Relaxed structures: ScAgV2O7

A uniaxial stress strained ScAgV2O7 along [100]. Positive strain is tensile. Indices refer to the conventional cell of the ordered crystal (C2). The atoms and the rest of the lattice relaxed, so that the only stress is the imposed one.

ScAgV2O7 (C2), relaxed in r2SCAN (VASP):
{"group": "C2", "cell": {"a": 7.301, "b": 8.57, "c": 4.966, "beta": 103.51}, "sites": [["Ag", "2a", 0, 0.0018, 0], ["O", "2b", 0, 0.1959, 0.5], ["O", "4c", 0.1245, 0.787, 0.2857], ["O", "4c", 0.162, 0.4418, 0.2525], ["O", "4c", 0.2245, 0.6364, 0.8029], ["Sc", "2a", 0, 0.6098, 0], ["V", "4c", 0.2085, 0.2683, 0.414]]}

ScAgV2O7 (C2), -0.8% uniaxial strain along [100], relaxed in HSE06 (VASP):
{"group": "C2", "cell": {"a": 7.264, "b": 8.685, "c": 4.959, "beta": 103.62}, "sites": [["Ag", "2a", 0, 0.9972, 0], ["O", "2b", 0, 0.1978, 0.5], ["O", "4c", 0.1265, 0.7834, 0.2903], ["O", "4c", 0.158, 0.44, 0.2548], ["O", "4c", 0.2266, 0.6422, 0.8073], ["Sc", "2a", 0, 0.6096, 0], ["V", "4c", 0.2068, 0.2694, 0.4111]]}

ScAgV2O7 (C2), -0.8% uniaxial strain along [100], relaxed in PBEsol (VASP):
{"group": "C2", "cell": {"a": 7.206, "b": 8.528, "c": 4.99, "beta": 104.09}, "sites": [["Ag", "2a", 0, 0.9992, 0], ["O", "2b", 0, 0.1984, 0.5], ["O", "4c", 0.1197, 0.7874, 0.288], ["O", "4c", 0.1632, 0.4427, 0.2515], ["O", "4c", 0.2274, 0.6348, 0.8078], ["Sc", "2a", 0, 0.6106, 0], ["V", "4c", 0.2095, 0.2682, 0.4111]]}

ScAgV2O7 (C2), -0.8% uniaxial strain along [100], relaxed in r2SCAN (VASP):
{"group": "C2", "cell": {"a": 7.242, "b": 8.603, "c": 4.98, "beta": 103.53}, "sites": [["Ag", "2a", 0, 0, 0], ["O", "2b", 0, 0.1974, 0.5], ["O", "4c", 0.1229, 0.7865, 0.2862], ["O", "4c", 0.1635, 0.442, 0.2522], ["O", "4c", 0.2255, 0.6364, 0.8033], ["Sc", "2a", 0, 0.6093, 0], ["V", "4c", 0.2095, 0.269, 0.4132]]}

ScAgV2O7 (C2), -1.6% uniaxial strain along [100], relaxed in HSE06 (VASP):
{"group": "C2", "cell": {"a": 7.206, "b": 8.715, "c": 4.972, "beta": 103.64}, "sites": [["Ag", "2a", 0, 0.9957, 0], ["O", "2b", 0, 0.1989, 0.5], ["O", "4c", 0.125, 0.783, 0.2908], ["O", "4c", 0.1592, 0.4402, 0.2545], ["O", "4c", 0.2275, 0.6422, 0.8079], ["Sc", "2a", 0, 0.6092, 0], ["V", "4c", 0.2077, 0.27, 0.4103]]}

ScAgV2O7 (C2), -1.6% uniaxial strain along [100], relaxed in PBEsol (VASP):
{"group": "C2", "cell": {"a": 7.147, "b": 8.566, "c": 5.002, "beta": 104.09}, "sites": [["Ag", "2a", 0, 0.9968, 0], ["O", "2b", 0, 0.2004, 0.5], ["O", "4c", 0.1179, 0.7868, 0.2884], ["O", "4c", 0.1651, 0.443, 0.2509], ["O", "4c", 0.2287, 0.6348, 0.8083], ["Sc", "2a", 0, 0.6099, 0], ["V", "4c", 0.2107, 0.2691, 0.4103]]}

ScAgV2O7 (C2), -1.6% uniaxial strain along [100], relaxed in r2SCAN (VASP):
{"group": "C2", "cell": {"a": 7.184, "b": 8.638, "c": 4.992, "beta": 103.55}, "sites": [["Ag", "2a", 0, 0.9981, 0], ["O", "2b", 0, 0.1993, 0.5], ["O", "4c", 0.1212, 0.786, 0.2866], ["O", "4c", 0.1654, 0.4422, 0.2515], ["O", "4c", 0.2265, 0.6362, 0.8036], ["Sc", "2a", 0, 0.6087, 0], ["V", "4c", 0.2107, 0.2698, 0.4125]]}

ScAgV2O7 (C2), -2.4% uniaxial strain along [100], relaxed in HSE06 (VASP):
{"group": "C2", "cell": {"a": 7.147, "b": 8.747, "c": 4.984, "beta": 103.68}, "sites": [["Ag", "2a", 0, 0.9941, 0], ["O", "2b", 0, 0.2001, 0.5], ["O", "4c", 0.1235, 0.7826, 0.2914], ["O", "4c", 0.1604, 0.4404, 0.2543], ["O", "4c", 0.2286, 0.6422, 0.8086], ["Sc", "2a", 0, 0.6088, 0], ["V", "4c", 0.2086, 0.2706, 0.4094]]}

ScAgV2O7 (C2), -2.4% uniaxial strain along [100], relaxed in PBEsol (VASP):
{"group": "C2", "cell": {"a": 7.089, "b": 8.606, "c": 5.013, "beta": 104.08}, "sites": [["Ag", "2a", 0, 0.9943, 0], ["O", "2b", 0, 0.2029, 0.5], ["O", "4c", 0.116, 0.786, 0.2888], ["O", "4c", 0.1672, 0.4433, 0.2501], ["O", "4c", 0.2302, 0.6347, 0.8089], ["Sc", "2a", 0, 0.6093, 0], ["V", "4c", 0.212, 0.27, 0.4093]]}

ScAgV2O7 (C2), -2.4% uniaxial strain along [100], relaxed in r2SCAN (VASP):
{"group": "C2", "cell": {"a": 7.125, "b": 8.673, "c": 5.004, "beta": 103.55}, "sites": [["Ag", "2a", 0, 0.9962, 0], ["O", "2b", 0, 0.2011, 0.5], ["O", "4c", 0.1194, 0.7854, 0.287], ["O", "4c", 0.167, 0.4425, 0.251], ["O", "4c", 0.2277, 0.6362, 0.8041], ["Sc", "2a", 0, 0.6081, 0], ["V", "4c", 0.2119, 0.2705, 0.4116]]}

ScAgV2O7 (C2), -2.4% uniaxial strain along [100], other dimensions held, relaxed in HSE06 (VASP):
{"group": "C2", "cell": {"a": 7.147, "b": 8.655, "c": 4.938, "beta": 103.25}, "sites": [["Ag", "2a", 0, 0.9977, 0], ["O", "2b", 0, 0.198, 0.5], ["O", "4c", 0.1238, 0.7845, 0.2883], ["O", "4c", 0.162, 0.4409, 0.2539], ["O", "4c", 0.2262, 0.6396, 0.8048], ["Sc", "2a", 0, 0.6083, 0], ["V", "4c", 0.2094, 0.2702, 0.4121]]}

ScAgV2O7 (C2), -2.4% uniaxial strain along [100], other dimensions held, relaxed in PBEsol (VASP):
{"group": "C2", "cell": {"a": 7.089, "b": 8.491, "c": 4.971, "beta": 103.77}, "sites": [["Ag", "2a", 0, 0.0008, 0], ["O", "2b", 0, 0.2018, 0.5], ["O", "4c", 0.116, 0.7885, 0.2848], ["O", "4c", 0.1712, 0.4436, 0.2482], ["O", "4c", 0.2257, 0.6304, 0.8011], ["Sc", "2a", 0, 0.6085, 0], ["V", "4c", 0.2136, 0.2693, 0.4126]]}

ScAgV2O7 (C2), -2.4% uniaxial strain along [100], other dimensions held, relaxed in r2SCAN (VASP):
{"group": "C2", "cell": {"a": 7.126, "b": 8.57, "c": 4.959, "beta": 103.18}, "sites": [["Ag", "2a", 0, 0.002, 0], ["O", "2b", 0, 0.2007, 0.5], ["O", "4c", 0.1196, 0.7876, 0.2828], ["O", "4c", 0.1711, 0.4426, 0.2483], ["O", "4c", 0.2235, 0.6319, 0.7961], ["Sc", "2a", 0, 0.6073, 0], ["V", "4c", 0.2135, 0.2701, 0.4147]]}
